Relaxed structures: Ag3Zn

Films of Ag3Zn with (010) faces were cut to different thicknesses. Each has the bulk's composition, and bare surfaces. Indices refer to the conventional cell of the ordered crystal (C2/m). On the cubic axes of the simpler crystal in which Zn and Ag aren't told apart, (010) is of the type {110}. The in-plane lattice was held at the bulk's, and all atoms relaxed.

The (010) surface of Ag3Zn (C2/m), 4.3 Å film, relaxed in LDA (Quantum ESPRESSO):
12
Lattice="4.7856 -0.0133 0 -2.0458 9.0368 0 0 0 15.8451" pbc="T T F"
Ag 0.813 2.338 6.547
Ag 1.927 6.686 6.547
Ag -1.023 4.518 6.553
Zn 2.393 -0.007 6.655
Ag 0 0 7.923
Ag 3.173 2.196 7.923
Zn 1.37 4.512 7.923
Ag -0.434 6.828 7.923
Zn 2.393 -0.007 9.19
Ag 0.813 2.338 9.298
Ag -1.023 4.518 9.292
Ag 1.927 6.686 9.298

The (010) surface of Ag3Zn (C2/m), 5.7 Å film, relaxed in LDA (Quantum ESPRESSO):
16
Lattice="4.7856 -0.0133 0 -2.0458 9.0368 0 0 0 17.2676" pbc="T T F"
Ag 0.726 2.302 6.547
Ag 2.014 6.722 6.547
Ag -1.023 4.518 6.594
Zn 2.393 -0.007 6.729
Ag 0 0 7.815
Zn 1.37 4.512 7.763
Ag 3.079 2.206 7.865
Ag -0.339 6.818 7.865
Ag 0.684 2.299 9.402
Ag 2.056 6.724 9.402
Zn 2.393 -0.007 9.504
Ag -1.023 4.518 9.452
Zn 1.37 4.512 10.538
Ag 0 0 10.673
Ag 3.037 2.204 10.721
Ag -0.297 6.82 10.721

The (010) surface of Ag3Zn (C2/m), 7.1 Å film, relaxed in LDA (Quantum ESPRESSO):
20
Lattice="4.7856 -0.0133 0 -2.0458 9.0368 0 0 0 18.6902" pbc="T T F"
Ag 0.757 2.335 6.552
Ag -1.023 4.518 6.583
Ag 1.982 6.688 6.552
Zn 2.393 -0.007 6.742
Ag 0 0 7.876
Ag 3.118 2.195 7.887
Zn 1.37 4.512 7.894
Ag -0.378 6.829 7.887
Zn 2.393 -0.007 9.345
Ag 0.747 2.319 9.345
Ag -1.023 4.518 9.345
Ag 1.993 6.705 9.345
Ag 0 0 10.814
Ag 3.118 2.195 10.803
Zn 1.37 4.512 10.796
Ag -0.378 6.829 10.803
Zn 2.393 -0.007 11.948
Ag 0.757 2.335 12.138
Ag -1.023 4.518 12.107
Ag 1.982 6.688 12.138

The (010) surface of Ag3Zn (C2/m), 8.5 Å film, relaxed in LDA (Quantum ESPRESSO):
24
Lattice="4.7856 -0.0133 0 -2.0458 9.0368 0 0 0 20.1127" pbc="T T F"
Ag 0.746 2.322 6.54
Ag 1.994 6.702 6.54
Ag -1.023 4.518 6.602
Zn 2.393 -0.007 6.722
Ag 0 0 7.833
Zn 1.37 4.512 7.829
Ag 3.093 2.196 7.87
Ag -0.353 6.827 7.87
Zn 2.393 -0.007 9.425
Ag 0.71 2.326 9.355
Ag -1.023 4.518 9.415
Ag 2.03 6.698 9.355
Ag 0 0 10.698
Zn 1.37 4.512 10.687
Ag 3.053 2.179 10.758
Ag -0.313 6.844 10.758
Ag 0.67 2.309 12.243
Ag 2.07 6.715 12.243
Zn 2.393 -0.007 12.283
Ag -1.023 4.518 12.279
Zn 1.37 4.512 13.391
Ag 0 0 13.511
Ag 3.017 2.183 13.573
Ag -0.277 6.84 13.573
